Relaxed structures: LiTaO3

In LiTaO3, every Li atom was replaced by K or Ag. Each began in the structure of LiTaO3, and the atoms and the lattice relaxed within its symmetry.

LiTaO3 (R3c), relaxed in LDA (VASP):
{"group": "R3c", "cell": {"a": 5.086, "c": 13.689}, "sites": [["Li", "6a", 0, 0, 0.2828], ["O", "18b", 0.0436, 0.3451, 0.069], ["Ta", "6a", 0, 0, 0.4984]]}

KTaO3 (Pm-3m), relaxed in LDA (VASP):
{"group": "Pm-3m", "cell": {"a": 3.962}, "sites": [["K", "1a", 0, 0, 0], ["O", "3c", 0, 0.5, 0.5], ["Ta", "1b", 0.5, 0.5, 0.5]]}

AgTaO3 (R-3c), relaxed in LDA (VASP):
{"group": "R-3c", "cell": {"a": 5.421, "c": 13.751}, "sites": [["Ag", "6a", 0, 0, 0.25], ["O", "18e", 0, 0.4247, 0.25], ["Ta", "6b", 0, 0, 0]]}
